Relaxed structures: CdZn3S3Te

In CdZn3S3Te, every Cd atom was replaced by Mg or Hg. Each began in the structure of CdZn3S3Te, and the atoms and the lattice relaxed within its symmetry.

CdZn3S3Te (P3m1), relaxed in r2SCAN (our DFT code):
{"group": "P3m1", "cell": {"a": 3.979, "c": 13.405}, "sites": [["Cd", "1a", 0, 0, 0.7769], ["S", "1a", 0, 0, 0.4189], ["S", "1a", 0, 0, 0.9642], ["S", "1c", "2/3", "1/3", 0.1915], ["Te", "1c", "2/3", "1/3", 0.667], ["Zn", "1a", 0, 0, 0.2441], ["Zn", "1c", "2/3", "1/3", 0.0169], ["Zn", "1c", "2/3", "1/3", 0.4704]]}

CdZn3S3Te (P3m1), relaxed in PBEsol (our DFT code):
{"group": "P3m1", "cell": {"a": 3.946, "c": 13.311}, "sites": [["Cd", "1a", 0, 0, 0.7774], ["S", "1a", 0, 0, 0.4192], ["S", "1a", 0, 0, 0.9641], ["S", "1c", "2/3", "1/3", 0.1915], ["Te", "1c", "2/3", "1/3", 0.667], ["Zn", "1a", 0, 0, 0.244], ["Zn", "1c", "2/3", "1/3", 0.0165], ["Zn", "1c", "2/3", "1/3", 0.4704]]}

CdZn3S3Te (P3m1), relaxed in r2SCAN+D4 (our DFT code):
{"group": "P3m1", "cell": {"a": 3.961, "c": 13.361}, "sites": [["Cd", "1a", 0, 0, 0.7772], ["S", "1a", 0, 0, 0.4189], ["S", "1a", 0, 0, 0.9644], ["S", "1c", "2/3", "1/3", 0.1916], ["Te", "1c", "2/3", "1/3", 0.6667], ["Zn", "1a", 0, 0, 0.2441], ["Zn", "1c", "2/3", "1/3", 0.0169], ["Zn", "1c", "2/3", "1/3", 0.4702]]}

CdZn3S3Te (P3m1), relaxed in r2SCAN-L (VASP):
{"group": "P3m1", "cell": {"a": 3.981, "c": 13.444}, "sites": [["Cd", "1a", 0, 0, 0.7773], ["S", "1a", 0, 0, 0.4183], ["S", "1a", 0, 0, 0.9651], ["S", "1c", "2/3", "1/3", 0.1916], ["Te", "1c", "2/3", "1/3", 0.6662], ["Zn", "1a", 0, 0, 0.2438], ["Zn", "1c", "2/3", "1/3", 0.0176], ["Zn", "1c", "2/3", "1/3", 0.47]]}

CdZn3S3Te (P3m1), relaxed in LDA (SIESTA):
{"group": "P3m1", "cell": {"a": 3.928, "c": 13.24}, "sites": [["Cd", "1a", 0, 0, 0.7783], ["S", "1a", 0, 0, 0.4188], ["S", "1a", 0, 0, 0.9646], ["S", "1c", "2/3", "1/3", 0.1916], ["Te", "1c", "2/3", "1/3", 0.6678], ["Zn", "1a", 0, 0, 0.2435], ["Zn", "1c", "2/3", "1/3", 0.0162], ["Zn", "1c", "2/3", "1/3", 0.4693]]}

MgZn3S3Te (P3m1), relaxed in r2SCAN (our DFT code):
{"group": "P3m1", "cell": {"a": 3.965, "c": 13.234}, "sites": [["Mg", "1a", 0, 0, 0.7742], ["S", "1a", 0, 0, 0.4209], ["S", "1a", 0, 0, 0.959], ["S", "1c", "2/3", "1/3", 0.1903], ["Te", "1c", "2/3", "1/3", 0.6726], ["Zn", "1a", 0, 0, 0.2444], ["Zn", "1c", "2/3", "1/3", 0.014], ["Zn", "1c", "2/3", "1/3", 0.4744]]}

MgZn3S3Te (P3m1), relaxed in PBEsol (our DFT code):
{"group": "P3m1", "cell": {"a": 3.93, "c": 13.208}, "sites": [["Mg", "1a", 0, 0, 0.7754], ["S", "1a", 0, 0, 0.4206], ["S", "1a", 0, 0, 0.9603], ["S", "1c", "2/3", "1/3", 0.1907], ["Te", "1c", "2/3", "1/3", 0.6707], ["Zn", "1a", 0, 0, 0.2444], ["Zn", "1c", "2/3", "1/3", 0.0147], ["Zn", "1c", "2/3", "1/3", 0.4732]]}

MgZn3S3Te (P3m1), relaxed in r2SCAN+D4 (our DFT code):
{"group": "P3m1", "cell": {"a": 3.948, "c": 13.191}, "sites": [["Mg", "1a", 0, 0, 0.7744], ["S", "1a", 0, 0, 0.4209], ["S", "1a", 0, 0, 0.9592], ["S", "1c", "2/3", "1/3", 0.1904], ["Te", "1c", "2/3", "1/3", 0.6724], ["Zn", "1a", 0, 0, 0.2444], ["Zn", "1c", "2/3", "1/3", 0.0141], ["Zn", "1c", "2/3", "1/3", 0.4743]]}

MgZn3S3Te (P3m1), relaxed in r2SCAN-L (VASP):
{"group": "P3m1", "cell": {"a": 3.967, "c": 13.211}, "sites": [["Mg", "1a", 0, 0, 0.7742], ["S", "1a", 0, 0, 0.4212], ["S", "1a", 0, 0, 0.9582], ["S", "1c", "2/3", "1/3", 0.1901], ["Te", "1c", "2/3", "1/3", 0.6737], ["Zn", "1a", 0, 0, 0.2441], ["Zn", "1c", "2/3", "1/3", 0.0135], ["Zn", "1c", "2/3", "1/3", 0.475]]}

MgZn3S3Te (P3m1), relaxed in LDA (SIESTA):
{"group": "P3m1", "cell": {"a": 3.918, "c": 13.142}, "sites": [["Mg", "1a", 0, 0, 0.7752], ["S", "1a", 0, 0, 0.4202], ["S", "1a", 0, 0, 0.9609], ["S", "1c", "2/3", "1/3", 0.1912], ["Te", "1c", "2/3", "1/3", 0.6711], ["Zn", "1a", 0, 0, 0.2439], ["Zn", "1c", "2/3", "1/3", 0.0151], ["Zn", "1c", "2/3", "1/3", 0.4723]]}

HgZn3S3Te (P3m1), relaxed in PBEsol (our DFT code):
{"group": "P3m1", "cell": {"a": 3.947, "c": 13.356}, "sites": [["Hg", "1a", 0, 0, 0.7799], ["S", "1a", 0, 0, 0.4182], ["S", "1a", 0, 0, 0.965], ["S", "1c", "2/3", "1/3", 0.1912], ["Te", "1c", "2/3", "1/3", 0.6658], ["Zn", "1a", 0, 0, 0.2438], ["Zn", "1c", "2/3", "1/3", 0.0168], ["Zn", "1c", "2/3", "1/3", 0.4694]]}

HgZn3S3Te (P3m1), relaxed in r2SCAN+D4 (our DFT code):
{"group": "P3m1", "cell": {"a": 3.959, "c": 13.411}, "sites": [["Hg", "1a", 0, 0, 0.7799], ["S", "1a", 0, 0, 0.4178], ["S", "1a", 0, 0, 0.9654], ["S", "1c", "2/3", "1/3", 0.1912], ["Te", "1c", "2/3", "1/3", 0.6653], ["Zn", "1a", 0, 0, 0.2438], ["Zn", "1c", "2/3", "1/3", 0.0171], ["Zn", "1c", "2/3", "1/3", 0.4693]]}

HgZn3S3Te (P3m1), relaxed in r2SCAN-L (VASP):
{"group": "P3m1", "cell": {"a": 3.979, "c": 13.531}, "sites": [["Hg", "1a", 0, 0, 0.7803], ["S", "1a", 0, 0, 0.417], ["S", "1a", 0, 0, 0.967], ["S", "1c", "2/3", "1/3", 0.1914], ["Te", "1c", "2/3", "1/3", 0.6639], ["Zn", "1a", 0, 0, 0.2436], ["Zn", "1c", "2/3", "1/3", 0.0182], ["Zn", "1c", "2/3", "1/3", 0.4686]]}

HgZn3S3Te (P3m1), relaxed in LDA (SIESTA):
{"group": "P3m1", "cell": {"a": 3.92, "c": 13.328}, "sites": [["Hg", "1a", 0, 0, 0.7807], ["S", "1a", 0, 0, 0.4176], ["S", "1a", 0, 0, 0.9654], ["S", "1c", "2/3", "1/3", 0.1914], ["Te", "1c", "2/3", "1/3", 0.6654], ["Zn", "1a", 0, 0, 0.2436], ["Zn", "1c", "2/3", "1/3", 0.0177], ["Zn", "1c", "2/3", "1/3", 0.4682]]}

MgZn3S3Te (P3m1), held on the lattice of CdZn3S3Te, relaxed in r2SCAN (our DFT code):
{"group": "P3m1", "cell": {"a": 3.979, "c": 13.405}, "sites": [["Mg", "1a", 0, 0, 0.774], ["S", "1a", 0, 0, 0.4205], ["S", "1a", 0, 0, 0.9585], ["S", "1c", "2/3", "1/3", 0.1899], ["Te", "1c", "2/3", "1/3", 0.6725], ["Zn", "1a", 0, 0, 0.2449], ["Zn", "1c", "2/3", "1/3", 0.0146], ["Zn", "1c", "2/3", "1/3", 0.475]]}

MgZn3S3Te (P3m1), held on the lattice of CdZn3S3Te, relaxed in PBEsol (our DFT code):
{"group": "P3m1", "cell": {"a": 3.946, "c": 13.311}, "sites": [["Mg", "1a", 0, 0, 0.7753], ["S", "1a", 0, 0, 0.4204], ["S", "1a", 0, 0, 0.9601], ["S", "1c", "2/3", "1/3", 0.1905], ["Te", "1c", "2/3", "1/3", 0.6708], ["Zn", "1a", 0, 0, 0.2446], ["Zn", "1c", "2/3", "1/3", 0.015], ["Zn", "1c", "2/3", "1/3", 0.4734]]}

MgZn3S3Te (P3m1), held on the lattice of CdZn3S3Te, relaxed in r2SCAN+D4 (our DFT code):
{"group": "P3m1", "cell": {"a": 3.961, "c": 13.361}, "sites": [["Mg", "1a", 0, 0, 0.7743], ["S", "1a", 0, 0, 0.4205], ["S", "1a", 0, 0, 0.9586], ["S", "1c", "2/3", "1/3", 0.19], ["Te", "1c", "2/3", "1/3", 0.6722], ["Zn", "1a", 0, 0, 0.2449], ["Zn", "1c", "2/3", "1/3", 0.0146], ["Zn", "1c", "2/3", "1/3", 0.4749]]}

MgZn3S3Te (P3m1), held on the lattice of CdZn3S3Te, relaxed in r2SCAN-L (VASP):
{"group": "P3m1", "cell": {"a": 3.981, "c": 13.444}, "sites": [["Mg", "1a", 0, 0, 0.7741], ["S", "1a", 0, 0, 0.4209], ["S", "1a", 0, 0, 0.9571], ["S", "1c", "2/3", "1/3", 0.1892], ["Te", "1c", "2/3", "1/3", 0.6737], ["Zn", "1a", 0, 0, 0.2453], ["Zn", "1c", "2/3", "1/3", 0.0135], ["Zn", "1c", "2/3", "1/3", 0.4762]]}

MgZn3S3Te (P3m1), held on the lattice of CdZn3S3Te, relaxed in LDA (SIESTA):
{"group": "P3m1", "cell": {"a": 3.928, "c": 13.24}, "sites": [["Mg", "1a", 0, 0, 0.7754], ["S", "1a", 0, 0, 0.42], ["S", "1a", 0, 0, 0.9607], ["S", "1c", "2/3", "1/3", 0.191], ["Te", "1c", "2/3", "1/3", 0.671], ["Zn", "1a", 0, 0, 0.2442], ["Zn", "1c", "2/3", "1/3", 0.0154], ["Zn", "1c", "2/3", "1/3", 0.4723]]}
